Relaxed structures from a DFT study of O on S's site in MoS2 (R3m)

They can include metastable forms and reference structures, such as a clean host or a free molecule. Learned potentials proposed many of the starting structures, and made any amorphous part.

A periodic cell (Mo16OS31), relaxed in r2SCAN+rVV10:
48
Lattice="6.3508 -3.6667 -6.1949 0 7.3333 -6.1949 6.3508 3.6667 6.1949" pbc="T T T"
S 4.797 0.962 -7.756
S 7.907 0.963 -7.756
S 3.232 3.669 -7.756
S 9.472 3.669 -7.755
S 4.79 6.364 -7.755
S 7.915 6.364 -7.755
O 6.351 3.665 -7.259
Mo 3.191 1.841 -6.204
Mo 9.513 1.841 -6.203
Mo 6.352 1.906 -6.171
Mo 4.829 4.545 -6.169
Mo 7.874 4.545 -6.168
Mo 6.352 7.316 -6.203
S 6.352 -1.84 -4.675
S 4.781 0.913 -4.654
S 7.922 0.914 -4.654
S 3.185 3.681 -4.652
S 9.519 3.681 -4.652
S 1.583 6.419 -4.674
S 4.754 6.404 -4.654
S 7.95 6.403 -4.654
S 11.121 6.418 -4.674
S 6.351 3.664 -4.52
S 3.175 1.832 -1.582
S 6.352 1.817 -1.568
S 9.529 1.832 -1.581
S 4.751 4.59 -1.568
S 7.953 4.59 -1.568
S 6.352 7.332 -1.58
Mo 3.179 -0.012 -0.03
Mo 9.525 -0.012 -0.03
Mo 4.761 2.747 -0.024
Mo 7.943 2.747 -0.024
Mo 1.581 2.756 -0.03
Mo 11.124 2.756 -0.03
Mo 6.352 5.502 -0.023
Mo 4.754 8.252 -0.029
Mo 7.95 8.252 -0.029
S 3.168 1.828 1.521
S 6.352 1.833 1.533
S 9.536 1.828 1.522
S 4.762 4.583 1.534
S 7.942 4.582 1.534
S 6.353 7.339 1.525
S 4.756 2.745 4.605
S 7.948 2.745 4.605
S 6.352 5.506 4.604
Mo 6.352 3.666 6.153

A periodic cell (Mo16OS31), relaxed in r2SCAN+rVV10:
48
Lattice="6.3508 -3.6667 -6.1949 0 7.3333 -6.1949 6.3508 3.6667 6.1949" pbc="T T T"
Mo 6.353 3.666 -12.362
S 6.353 3.664 -7.872
S 6.354 -1.837 -7.726
S 4.782 0.916 -7.742
S 7.926 0.916 -7.74
S 3.187 3.681 -7.743
S 9.519 3.68 -7.741
S 1.587 6.417 -7.725
S 4.758 6.403 -7.741
S 7.948 6.403 -7.741
S 11.119 6.416 -7.725
Mo 4.772 -0.91 -6.176
Mo 7.934 -0.91 -6.175
Mo 3.188 1.839 -6.194
Mo 9.517 1.84 -6.191
Mo 6.352 1.907 -6.224
Mo 4.83 4.546 -6.227
Mo 7.875 4.546 -6.225
Mo 1.6 4.584 -6.175
Mo 11.107 4.584 -6.174
Mo 3.181 7.322 -6.174
Mo 6.353 7.318 -6.191
Mo 9.526 7.323 -6.174
O 6.352 3.667 -5.135
S 6.352 -1.826 -4.617
S 4.795 0.96 -4.641
S 7.909 0.96 -4.64
S 3.23 3.669 -4.641
S 9.476 3.67 -4.638
S 1.597 6.412 -4.617
S 4.788 6.365 -4.64
S 7.918 6.367 -4.64
S 11.109 6.413 -4.616
S 3.172 1.829 -1.529
S 6.352 1.836 -1.537
S 9.534 1.829 -1.53
S 4.766 4.581 -1.538
S 7.938 4.58 -1.54
S 6.353 7.336 -1.532
Mo 4.762 2.748 0.02
Mo 7.944 2.748 0.019
Mo 6.353 5.5 0.019
S 3.175 1.831 1.574
S 6.354 1.82 1.566
S 9.531 1.832 1.573
S 4.754 4.589 1.567
S 7.953 4.589 1.565
S 6.354 7.333 1.573

A periodic cell (Mo32OS63), relaxed in r2SCAN+rVV10:
96
Lattice="-12.7017 0 0 -6.3508 -11 0 -6.3508 -3.6667 12.3898" pbc="T T T"
Mo -15.878 -11 0.007
Mo -12.702 -11.001 0.012
Mo -9.526 -11 0.007
Mo -17.466 -8.25 0.007
Mo -14.29 -8.25 0.008
Mo -11.114 -8.25 0.008
Mo -7.938 -8.25 0.007
Mo -15.878 -5.499 0.011
Mo -12.702 -5.499 0.008
Mo -9.525 -5.499 0.012
Mo -6.351 -5.5 0.011
Mo -14.289 -2.749 0.007
Mo -11.114 -2.749 0.007
Mo -7.938 -2.75 0.011
Mo -4.763 -2.75 0.011
S -15.879 -9.167 1.561
S -12.702 -9.166 1.563
S -9.525 -9.167 1.561
S -6.351 -9.173 1.559
S -14.29 -6.416 1.563
S -11.114 -6.416 1.563
S -7.938 -6.419 1.565
S -4.764 -6.419 1.565
S -12.702 -3.664 1.56
S -9.529 -3.664 1.565
S -6.351 -3.666 1.567
S -3.173 -3.664 1.565
S -11.12 -0.913 1.559
S -7.942 -0.916 1.565
S -4.76 -0.916 1.565
S -1.582 -0.913 1.559
S -12.702 -10.999 4.637
S -14.297 -8.254 4.63
S -11.106 -8.254 4.63
S -15.876 -5.501 4.637
S -12.702 -5.491 4.63
S -9.527 -5.5 4.637
S -6.351 -5.513 4.647
S -7.95 -2.743 4.647
S -4.752 -2.743 4.646
S -15.939 -10.996 4.654
S -9.465 -10.996 4.653
S -17.493 -8.305 4.654
S -7.911 -8.305 4.654
S -14.256 -2.698 4.653
S -11.148 -2.698 4.654
O -19.054 -11 5.154
Mo -22.214 -12.825 6.205
Mo -19.053 -12.759 6.242
Mo -15.892 -12.825 6.205
Mo -12.701 -12.831 6.193
Mo -20.576 -10.121 6.242
Mo -17.53 -10.121 6.242
Mo -14.303 -10.082 6.186
Mo -11.101 -10.082 6.186
Mo -19.053 -7.349 6.206
Mo -15.883 -7.345 6.186
Mo -12.702 -7.333 6.179
Mo -9.52 -7.345 6.186
Mo -17.463 -4.584 6.193
Mo -14.282 -4.572 6.186
Mo -11.121 -4.572 6.186
Mo -7.94 -4.584 6.193
S -12.702 -10.992 7.738
S -14.288 -8.249 7.736
S -11.116 -8.249 7.736
S -15.87 -5.504 7.738
S -12.702 -5.502 7.736
S -9.533 -5.504 7.738
S -6.351 -5.502 7.75
S -7.941 -2.748 7.749
S -4.761 -2.748 7.749
S -15.885 -10.987 7.758
S -9.519 -10.987 7.758
S -17.458 -8.263 7.758
S -7.946 -8.263 7.758
S -14.274 -2.75 7.758
S -11.129 -2.75 7.758
S -19.053 -11 7.887
S -22.228 -12.833 10.843
S -19.053 -12.837 10.848
S -15.878 -12.833 10.843
S -12.702 -12.83 10.839
S -20.643 -10.081 10.848
S -17.462 -10.081 10.848
S -14.289 -10.081 10.846
S -11.115 -10.081 10.846
S -19.053 -7.334 10.842
S -15.875 -7.333 10.846
S -12.702 -7.333 10.847
S -9.528 -7.333 10.846
S -17.462 -4.585 10.839
S -14.288 -4.585 10.846
S -11.116 -4.585 10.846
S -7.942 -4.585 10.839
Mo -6.351 -3.666 12.388

A periodic cell (Mo16OS31), relaxed in HSE06:
48
Lattice="6.3508 -3.6667 -6.1949 0 7.3333 -6.1949 6.3508 3.6667 6.1949" pbc="T T T"
S 4.796 0.963 -7.737
S 7.907 0.963 -7.737
S 3.232 3.67 -7.737
S 9.471 3.67 -7.736
S 4.789 6.364 -7.736
S 7.914 6.364 -7.736
O 6.351 3.666 -7.239
Mo 3.191 1.84 -6.204
Mo 9.514 1.84 -6.203
Mo 6.352 1.905 -6.171
Mo 4.829 4.545 -6.169
Mo 7.874 4.545 -6.168
Mo 6.352 7.316 -6.203
S 6.352 -1.84 -4.694
S 4.781 0.913 -4.673
S 7.922 0.914 -4.673
S 3.185 3.681 -4.671
S 9.519 3.681 -4.671
S 1.583 6.419 -4.694
S 4.754 6.404 -4.673
S 7.95 6.403 -4.673
S 11.121 6.418 -4.693
S 6.352 3.664 -4.539
S 3.175 1.833 -1.562
S 9.528 1.833 -1.562
S 6.352 7.333 -1.561
S 6.351 1.818 -1.549
S 4.75 4.591 -1.549
S 7.952 4.591 -1.549
Mo 3.179 -0.013 -0.03
Mo 9.526 -0.013 -0.03
Mo 4.761 2.746 -0.024
Mo 7.944 2.746 -0.024
Mo 1.581 2.756 -0.03
Mo 11.124 2.755 -0.03
Mo 6.352 5.501 -0.023
Mo 4.755 8.251 -0.029
Mo 7.95 8.251 -0.029
S 3.168 1.828 1.502
S 6.352 1.833 1.514
S 9.536 1.828 1.503
S 4.763 4.582 1.515
S 7.942 4.582 1.515
S 6.353 7.339 1.506
S 4.756 2.745 4.624
S 7.947 2.745 4.624
S 6.352 5.507 4.623
Mo 6.353 3.665 6.153

A periodic cell (Mo16OS31), relaxed in DD-RSH-CAM:
48
Lattice="6.3508 -3.6667 -6.1949 0 7.3333 -6.1949 6.3508 3.6667 6.1949" pbc="T T T"
S 4.798 0.968 -7.736
S 7.905 0.968 -7.736
S 3.236 3.67 -7.736
S 9.467 3.67 -7.736
S 4.792 6.361 -7.736
S 7.911 6.361 -7.735
O 6.351 3.666 -7.228
Mo 3.191 1.841 -6.204
Mo 9.514 1.841 -6.204
Mo 6.352 1.909 -6.171
Mo 4.834 4.542 -6.168
Mo 7.87 4.542 -6.168
Mo 6.352 7.314 -6.204
S 6.352 -1.841 -4.693
S 4.783 0.914 -4.675
S 7.921 0.914 -4.675
S 3.187 3.681 -4.672
S 9.517 3.682 -4.672
S 1.583 6.419 -4.693
S 4.754 6.402 -4.675
S 7.95 6.401 -4.675
S 11.122 6.419 -4.692
S 6.352 3.664 -4.537
S 3.175 1.833 -1.562
S 9.528 1.833 -1.562
S 6.352 7.334 -1.56
S 6.351 1.817 -1.549
S 4.75 4.592 -1.548
S 7.953 4.591 -1.549
Mo 3.179 -0.014 -0.03
Mo 9.526 -0.015 -0.03
Mo 4.761 2.746 -0.025
Mo 7.944 2.746 -0.024
Mo 1.579 2.756 -0.031
Mo 11.126 2.756 -0.031
Mo 6.352 5.501 -0.023
Mo 4.753 8.252 -0.028
Mo 7.952 8.252 -0.029
S 3.168 1.828 1.501
S 6.352 1.832 1.513
S 9.537 1.828 1.501
S 4.762 4.583 1.514
S 7.942 4.583 1.514
S 6.352 7.34 1.504
S 4.755 2.745 4.623
S 7.948 2.745 4.623
S 6.351 5.508 4.622
Mo 6.352 3.664 6.153
